Relaxed structures: Co3Fe

Biaxial strain was applied to Co3Fe in the (001) plane. Positive strain is tensile. Indices refer to the conventional cell of the ordered crystal (C2/m). On the cubic axes of the simpler crystal in which Fe and Co aren't told apart, (001) is of the type {311}. The atoms and the rest of the lattice relaxed, so that the only stress is the imposed one.

Co3Fe (C2/m), -2.4% biaxial strain in the (001) plane, spin-polarized, relaxed in PBEsol (VASP):
{"group": "C2/m", "cell": {"a": 7.975, "b": 2.408, "c": 4.348, "beta": 98.47}, "sites": [["Co", "2c", 0, 0, 0.5], ["Co", "4i", 0.2477, 0.5, 0.7452], ["Fe", "2b", 0, 0.5, 0]]}

Co3Fe (C2/m), -1.2% biaxial strain in the (001) plane, spin-polarized, relaxed in PBEsol (VASP):
{"group": "C2/m", "cell": {"a": 8.073, "b": 2.438, "c": 4.305, "beta": 99.22}, "sites": [["Co", "2c", 0, 0, 0.5], ["Co", "4i", 0.2474, 0.5, 0.7451], ["Fe", "2b", 0, 0.5, 0]]}

Co3Fe (C2/m), +1.2% biaxial strain in the (001) plane, spin-polarized, relaxed in PBEsol (VASP):
{"group": "C2/m", "cell": {"a": 8.269, "b": 2.497, "c": 4.225, "beta": 100.99}, "sites": [["Co", "2c", 0, 0, 0.5], ["Co", "4i", 0.2466, 0.5, 0.7448], ["Fe", "2b", 0, 0.5, 0]]}

Co3Fe (C2/m), +2.4% biaxial strain in the (001) plane, spin-polarized, relaxed in PBEsol (VASP):
{"group": "C2/m", "cell": {"a": 8.368, "b": 2.526, "c": 4.183, "beta": 102.27}, "sites": [["Co", "2c", 0, 0, 0.5], ["Co", "4i", 0.2462, 0.5, 0.7446], ["Fe", "2b", 0, 0.5, 0]]}

Co3Fe (C2/m), +2.4% biaxial strain in the (001) plane, other dimensions held, spin-polarized, relaxed in PBEsol (VASP):
{"group": "C2/m", "cell": {"a": 8.367, "b": 2.526, "c": 4.268, "beta": 100.26}, "sites": [["Co", "2c", 0, 0, 0.5], ["Co", "4i", 0.246, 0.5, 0.7443], ["Fe", "2b", 0, 0.5, 0]]}
